Ca2NbSnO6 (I4/m)

This crystal was modelled from Sr2NbSnO6 (I4/m; itself made from SrSnO3 by substitution) by replacing Sr by Ca.

r2SCAN: meta-GGA DFT (VASP), gave the structure
PBEsol: plane-wave DFT (VASP), relaxed for itself
MACE-MPA-0: machine-learned potential, relaxed for itself

Computing times, on virtual CPUs of a shared Intel Xeon server
Method | k-points | One run
r2SCAN (VASP) | 7×7×7 | 3.5 min on 2 CPUs
PBEsol (VASP) | 7×7×7 | 3.7 min on 1 CPU
MACE-MPA-0 | n/a | under 1 s on 1 CPU
One run is the wall time to compute the 10-atom cell from scratch, at fixed geometry with those k-points, plus any analysis of its bands, orbitals and charges, which differs between methods.

A machine-learned potential finds that this structure, once disturbed, distorts and gains at least 114 meV per atom. The density of states is a broadened average over interpolated bands, and can be 20% or more from the value at the Fermi level itself.

Property | Method and value
Formation energy (eV/atom) | r2SCAN gives −2.703, PBEsol gives −2.554, MACE-MPA-0 gives −2.587
Volume per atom (Å³) | r2SCAN gives 12.72, PBEsol gives 12.83, MACE-MPA-0 gives 13.03
Density of states at E_F (states/eV per atom) | r2SCAN gives 0.61, PBEsol gives 0.31

It has no band gap in r2SCAN, and the states at the Fermi level are mainly Nb d.

At 0 K, MACE-MPA-0 finds it unstable, with imaginary vibration at the zone centre (down to 167i cm⁻¹).

The crystal is tetragonal (I4/m). Its primitive cell in extended XYZ format, in Å:
10
Lattice="-2.8047 2.8047 4.0435 2.8047 -2.8047 4.0435 2.8047 2.8047 -4.0435" pbc="T T T"
O 1.83 -0.991 4.044
O 0.991 1.83 4.044
O 1.814 0.974 0
O 0.974 3.795 0
O 0 0 1.969
O 0 0 6.118
Ca 0 2.805 2.022
Ca 2.805 0 2.022
Nb 0 0 0
Sn 0 0 4.044